Relaxed structures: PtPdTe2Se2

A uniaxial stress strained PtPdTe2Se2 along [11-20]. Positive strain is tensile. The atoms and the rest of the lattice relaxed, so that the only stress is the imposed one.

PtPdTe2Se2 (P3m1), +1% uniaxial strain along [11-20], relaxed in PBEsol (VASP):
{"group": "Cm", "cell": {"a": 6.75, "b": 3.948, "c": 19.541, "beta": 90.34}, "sites": [["Pd", "2a", 0.3332, 0, 0.7474], ["Pd", "2a", 0.3337, 0, 0.9954], ["Pt", "2a", 0.3331, 0, 0.4995], ["Pt", "2a", 0.3335, 0, 0.2475], ["Se", "2a", 0.1666, 0.5, 0.4369], ["Se", "2a", 0.1669, 0.5, 0.6854], ["Se", "2a", 0.1669, 0.5, 0.1839], ["Se", "2a", 0.1674, 0.5, 0.9321], ["Te", "2a", 0.4994, 0.5, 0.8187], ["Te", "2a", 0.4995, 0.5, 0.5702], ["Te", "2a", 0.4999, 0.5, 0.0656], ["Te", "2a", 0.4999, 0.5, 0.3173]]}

PtPdTe2Se2 (P3m1), +2% uniaxial strain along [11-20], relaxed in PBEsol (VASP):
{"group": "Cm", "cell": {"a": 6.729, "b": 3.987, "c": 19.46, "beta": 90.68}, "sites": [["Pd", "2a", 0.3331, 0, 0.7474], ["Pd", "2a", 0.3338, 0, 0.9954], ["Pt", "2a", 0.3331, 0, 0.4995], ["Pt", "2a", 0.3336, 0, 0.2475], ["Se", "2a", 0.1666, 0.5, 0.437], ["Se", "2a", 0.167, 0.5, 0.184], ["Se", "2a", 0.1671, 0.5, 0.6856], ["Se", "2a", 0.1677, 0.5, 0.9322], ["Te", "2a", 0.499, 0.5, 0.8186], ["Te", "2a", 0.4993, 0.5, 0.5701], ["Te", "2a", 0.4997, 0.5, 0.0655], ["Te", "2a", 0.4998, 0.5, 0.3172]]}

PtPdTe2Se2 (P3m1), +3% uniaxial strain along [11-20], relaxed in PBEsol (VASP):
{"group": "Cm", "cell": {"a": 6.709, "b": 4.026, "c": 19.382, "beta": 91.03}, "sites": [["Pd", "2a", 0.3331, 0, 0.7475], ["Pd", "2a", 0.334, 0, 0.9955], ["Pt", "2a", 0.3331, 0, 0.4994], ["Pt", "2a", 0.3338, 0, 0.2474], ["Se", "2a", 0.1666, 0.5, 0.437], ["Se", "2a", 0.167, 0.5, 0.184], ["Se", "2a", 0.1672, 0.5, 0.6858], ["Se", "2a", 0.168, 0.5, 0.9324], ["Te", "2a", 0.4987, 0.5, 0.8185], ["Te", "2a", 0.4992, 0.5, 0.57], ["Te", "2a", 0.4995, 0.5, 0.0654], ["Te", "2a", 0.4997, 0.5, 0.317]]}

PtPdTe2Se2 (P3m1), +3% uniaxial strain along [11-20], other dimensions held, relaxed in PBEsol (VASP):
{"group": "Cm", "cell": {"a": 6.771, "b": 4.026, "c": 19.625, "beta": 90.0}, "sites": [["Pd", "2a", 0.3328, 0, 0.2523], ["Pd", "2a", 0.3336, 0, 0.0049], ["Pt", "2a", 0.3336, 0, 0.5], ["Pt", "2a", 0.3345, 0, 0.7526], ["Se", "2a", 0.1686, 0.5, 0.3132], ["Se", "2a", 0.1691, 0.5, 0.5615], ["Se", "2a", 0.1695, 0.5, 0.0672], ["Se", "2a", 0.17, 0.5, 0.8152], ["Te", "2a", 0.496, 0.5, 0.1823], ["Te", "2a", 0.4969, 0.5, 0.936], ["Te", "2a", 0.4972, 0.5, 0.4306], ["Te", "2a", 0.4981, 0.5, 0.6841]]}
